Relaxed structures: TiPd5Si

One point defect at a time was put into TiPd5Si: Pd-on-Si antisite; Pd-on-Ti antisite; Pd vacancy (11-fold site). The perfect cell has 28 atoms. Its lattice was held, and the atoms relaxed.

A neutral Pd-on-Si antisite in TiPd5Si (P4/mmm), 28-atom cell, relaxed in r2SCAN:
{"group": "I4/mmm", "cell": {"a": 7.854, "c": 13.558}, "sites": [["Pd", "2b", 0, 0, 0.5], ["Pd", "4d", 0, 0.5, 0.25], ["Pd", "4e", 0, 0, 0.2506], ["Pd", "16n", 0, 0.2487, 0.1061], ["Pd", "16n", 0, 0.258, 0.3867], ["Si", "2a", 0, 0, 0], ["Si", "4c", 0, 0.5, 0], ["Ti", "8f", 0.25, 0.25, 0.25]]}

A neutral Pd-on-Si antisite in TiPd5Si (P4/mmm), 28-atom cell, relaxed in PBEsol:
{"group": "I4/mmm", "cell": {"a": 7.812, "c": 13.464}, "sites": [["Pd", "2b", 0, 0, 0.5], ["Pd", "4d", 0, 0.5, 0.25], ["Pd", "4e", 0, 0, 0.2506], ["Pd", "16n", 0, 0.2488, 0.1065], ["Pd", "16n", 0, 0.2576, 0.3869], ["Si", "2a", 0, 0, 0], ["Si", "4c", 0, 0.5, 0], ["Ti", "8f", 0.25, 0.25, 0.25]]}

A neutral Pd-on-Ti antisite in TiPd5Si (P4/mmm), 28-atom cell, relaxed in r2SCAN:
{"group": "I4/mmm", "cell": {"a": 7.854, "c": 13.558}, "sites": [["Pd", "2a", 0, 0, 0], ["Pd", "8h", 0.2452, 0.2452, 0.5], ["Pd", "16n", 0, 0.2502, 0.3555], ["Pd", "16n", 0, 0.2506, 0.144], ["Si", "8f", 0.25, 0.25, 0.25], ["Ti", "2b", 0, 0, 0.5], ["Ti", "4c", 0, 0.5, 0]]}

A neutral Pd-on-Ti antisite in TiPd5Si (P4/mmm), 28-atom cell, relaxed in PBEsol:
{"group": "I4/mmm", "cell": {"a": 7.812, "c": 13.464}, "sites": [["Pd", "2a", 0, 0, 0], ["Pd", "8h", 0.2456, 0.2456, 0.5], ["Pd", "16n", 0, 0.2502, 0.1435], ["Pd", "16n", 0, 0.2503, 0.3559], ["Si", "8f", 0.25, 0.25, 0.25], ["Ti", "2b", 0, 0, 0.5], ["Ti", "4c", 0, 0.5, 0]]}

A neutral Pd vacancy (11-fold site) in TiPd5Si (P4/mmm), 28-atom cell, relaxed in r2SCAN:
27
Lattice="0 7.8537 0 -7.8537 0 0 3.9268 3.9268 6.7791" pbc="T T T"
Ti -3.927 0.006 0.009
Pd -5.969 1.963 0.031
Pd -1.885 1.963 0.031
Ti -3.927 3.921 0.009
Pd -5.878 5.89 0.005
Pd -1.976 5.89 0.005
Pd -3.927 1.963 1.912
Pd -5.936 3.895 1.947
Pd -1.917 3.895 1.947
Pd -3.927 5.89 1.947
Pd 0 5.89 1.932
Pd -5.936 7.886 1.947
Pd -1.917 7.886 1.947
Si -1.947 1.963 3.365
Si 1.947 1.963 3.365
Si -1.953 5.89 3.386
Si 1.953 5.89 3.386
Pd -1.958 3.928 4.84
Pd 1.958 3.928 4.84
Pd -3.927 5.89 4.826
Pd -1.958 7.853 4.84
Pd 1.958 7.853 4.84
Pd -3.927 9.817 4.842
Pd 0 9.817 4.808
Pd 0 5.89 4.864
Ti -3.927 3.927 6.774
Ti -3.927 7.853 6.774

A neutral Pd vacancy (11-fold site) in TiPd5Si (P4/mmm), 28-atom cell, relaxed in PBEsol:
27
Lattice="0 7.8119 0 -7.8119 0 0 3.906 3.906 6.7318" pbc="T T T"
Ti -3.906 0.006 0.011
Pd -5.93 1.953 0.03
Pd -1.882 1.953 0.03
Ti -3.906 3.9 0.011
Pd -5.85 5.859 0.004
Pd -1.962 5.859 0.004
Pd -3.906 1.953 1.901
Pd -5.9 3.879 1.928
Pd -1.912 3.879 1.928
Pd -3.906 5.859 1.929
Pd 0 5.859 1.913
Pd -5.9 7.839 1.928
Pd -1.912 7.839 1.928
Si -1.922 1.953 3.333
Si 1.922 1.953 3.333
Si -1.943 5.859 3.364
Si 1.943 5.859 3.364
Pd -1.948 3.906 4.811
Pd 1.948 3.906 4.811
Pd -3.906 5.859 4.799
Pd 0 5.859 4.834
Pd -1.948 7.812 4.811
Pd 1.948 7.812 4.811
Pd -3.906 9.765 4.808
Pd 0 9.765 4.791
Ti -3.906 3.905 6.725
Ti -3.906 7.813 6.725
